Computed properties of BaAg2In (R-3m)

BaAg2In was modelled from BaAg2Ga (R-3m; itself made from BaCu2Ga by substitution) by replacing Ga by In.

Method
Structure relaxed by PBEsol in the program VASP. Relaxed separately: the machine-learned potential PET-OMat-S.

Computing times, on virtual CPUs of a shared server
Method | k-points | One run
PBEsol (VASP) | 10×10×10 | 5.7 min on 1 CPU
PET-OMat-S | n/a | under 1 s on 1 CPU
One run is the wall time to compute the 4-atom cell from scratch, at fixed geometry with those k-points, plus any analysis of its bands, orbitals and charges, which differs between methods.

The density of states is a broadened average over interpolated bands, and can be 20% or more from the value at the Fermi level itself. The Fermi velocity is from interpolated bands, which at times puts it 10 to 20% too low.

Properties
Property | Method and value
Formation energy (eV/atom) | PBEsol gives −0.259, PET-OMat-S gives −0.283
Volume per atom (Å³) | PBEsol gives 27.91, PET-OMat-S gives 29.72
Bulk modulus (GPa) | PET-OMat-S gives 38
Density of states at E_F (states/eV per atom) | PBEsol gives 0.62
Mean Fermi velocity (10⁵ m/s) | PBEsol gives 5.1

It has no band gap in PBEsol.

Stability
At 0 K, PET-OMat-S finds no imaginary vibration in a supercell of 32 atoms.

Structure
data_BaAg2In
_symmetry_space_group_name_H-M 'R-3m'
_symmetry_Int_Tables_number 166
_cell_length_a 4.788
_cell_length_b 4.788
_cell_length_c 16.866
_cell_angle_alpha 90
_cell_angle_beta 90
_cell_angle_gamma 120
loop_
_atom_site_label
_atom_site_fract_x
_atom_site_fract_y
_atom_site_fract_z
In1 0 0 0.5
Ag1 0 0 0.1963
Ba1 0 0 0